Orthorhombic TbVB4 from first principles

The starting structure is Materials Project mp-867309.

Method
VASP relaxed the atoms and the lattice in PBE, with PBE PAW potentials (B, V_pv, Tb_3), a 520 eV cutoff, Gaussian smearing of 0.1 eV and 5×2×8 k-points along the computed cell's own vectors. The spins are collinear and spin–orbit coupling is left out, so no moment has an orbital part. An atom's moment is the part within a sphere round it, so the atoms' moments needn't add up to the cell's.

Computing times, on virtual CPUs of a shared server
Method | k-points | Work | Runs | Total CPU time
PBE (VASP) | 5×2×8 | 1 cell of 24 atoms, relaxed | 4 | 94 min
A total includes any relaxation, mostly from another method's geometry, and further runs for band edges, spin states, other properties or references, whose cells and meshes can differ.

The 4f electrons of Tb are frozen in the core, as in Tb³⁺, so no computed moment includes theirs. By Hund's rules the free ion has 9 μB, from spin and orbit together, and a crystal's field can lower that. The PBE formation energy is against the pure elements, each relaxed by the same method, and has no fitted corrections. In a test on known compounds, such values lay typically 0.05 eV per atom from measured enthalpies, and over 0.18 in one case of ten. It doesn't show whether the crystal is stable against other compounds.

Results
Property | Method and value
Net spin moment of the 24-atom cell, without the 4f electrons of Tb | PBE gives 0.00 μB
Formation energy | PBE gives −0.700 eV/atom
Volume | PBE gives 10.10 Å³ per atom

In PBE the state given has no atom with a moment of 0.1 μB or more, and no gap or one of under 0.1 eV. Its spins started with sizes of 2.5 μB on V. The crystal was first relaxed from a start with parallel spins, and two other patterns of signs were then tried at that geometry. Both ended with much the same moments as the first. An order that wasn't tried may lie lower. The relaxation kept the symmetry of the atoms and their starting spins. Any distortions of under 0.02 Å were then averaged out.

Structure
The crystal is orthorhombic, Pbam (No. 55), with a = 6.016 Å, b = 11.651 Å, c = 3.459 Å. These and the sites are of the conventional cell, and the computed one has 24 atoms.

Element | Site | Position | Spin moment in PBE, without the 4f electrons of Tb (μB)
B | 4h | 0.4766, 0.1918, 1/2 | 0.00
B | 4h | 0.2850, 0.3145, 1/2 | 0.00
B | 4h | 0.3637, 0.4673, 1/2 | 0.00
B | 4h | 0.3856, 0.0472, 1/2 | 0.00
V | 4g | 0.1268, 0.4172, 0 | 0.00
Tb | 4g | 0.1238, 0.1515, 0 | 0.00